Relaxed structures: W2Se3Te

Biaxial strain was applied to W2Se3Te in the (010) plane. Positive strain is tensile. Indices refer to the conventional cell of the ordered crystal (Imm2). On the hexagonal axes of the simpler crystal in which Se and Te aren't told apart, (010) is of the type {0001}. The atoms and the rest of the lattice relaxed, so that the only stress is the imposed one.

W2Se3Te (Imm2), relaxed in PBE+D3(BJ) (VASP):
{"group": "Imm2", "cell": {"a": 3.333, "b": 26.323, "c": 5.76}, "sites": [["Se", "4d", 0, 0.0632, 0.6663], ["Se", "4d", 0, 0.1871, 0.3337], ["Se", "4d", 0, 0.4364, 0.6683], ["Te", "4d", 0, 0.3225, 0.3318], ["W", "2a", 0, 0, 0.3329], ["W", "2b", 0, 0.5, 0.3347], ["W", "4d", 0, 0.2502, 0.666]]}

W2Se3Te (Imm2), -1.2% biaxial strain in the (010) plane, relaxed in PBE+D3(BJ) (VASP):
{"group": "Imm2", "cell": {"a": 3.293, "b": 26.454, "c": 5.691}, "sites": [["Se", "4d", 0, 0.0634, 0.6663], ["Se", "4d", 0, 0.1868, 0.3336], ["Se", "4d", 0, 0.4361, 0.6684], ["Te", "4d", 0, 0.3228, 0.3319], ["W", "2a", 0, 0, 0.3329], ["W", "2b", 0, 0.5, 0.3348], ["W", "4d", 0, 0.2502, 0.666]]}

W2Se3Te (Imm2), -2.4% biaxial strain in the (010) plane, relaxed in PBE+D3(BJ) (VASP):
{"group": "Imm2", "cell": {"a": 3.253, "b": 26.586, "c": 5.622}, "sites": [["Se", "4d", 0, 0.0637, 0.6664], ["Se", "4d", 0, 0.1865, 0.3336], ["Se", "4d", 0, 0.4359, 0.6685], ["Te", "4d", 0, 0.3231, 0.3319], ["W", "2a", 0, 0, 0.3329], ["W", "2b", 0, 0.5, 0.3349], ["W", "4d", 0, 0.2502, 0.6659]]}

W2Se3Te (Imm2), -3.6% biaxial strain in the (010) plane, relaxed in PBE+D3(BJ) (VASP):
{"group": "Imm2", "cell": {"a": 3.213, "b": 26.729, "c": 5.553}, "sites": [["Se", "4d", 0, 0.0639, 0.6663], ["Se", "4d", 0, 0.1862, 0.3336], ["Se", "4d", 0, 0.4356, 0.6684], ["Te", "4d", 0, 0.3234, 0.3319], ["W", "2a", 0, 0, 0.3328], ["W", "2b", 0, 0.5, 0.3349], ["W", "4d", 0, 0.2503, 0.6659]]}

W2Se3Te (Imm2), -3.6% biaxial strain in the (010) plane, other dimensions held, relaxed in PBE+D3(BJ) (VASP):
{"group": "Imm2", "cell": {"a": 3.213, "b": 26.323, "c": 5.553}, "sites": [["Se", "4d", 0, 0.0653, 0.6687], ["Se", "4d", 0, 0.3147, 0.3337], ["Se", "4d", 0, 0.4353, 0.6661], ["Te", "4d", 0, 0.1758, 0.3318], ["W", "2a", 0, 0, 0.3351], ["W", "2b", 0, 0.5, 0.3326], ["W", "4d", 0, 0.2497, 0.6659]]}
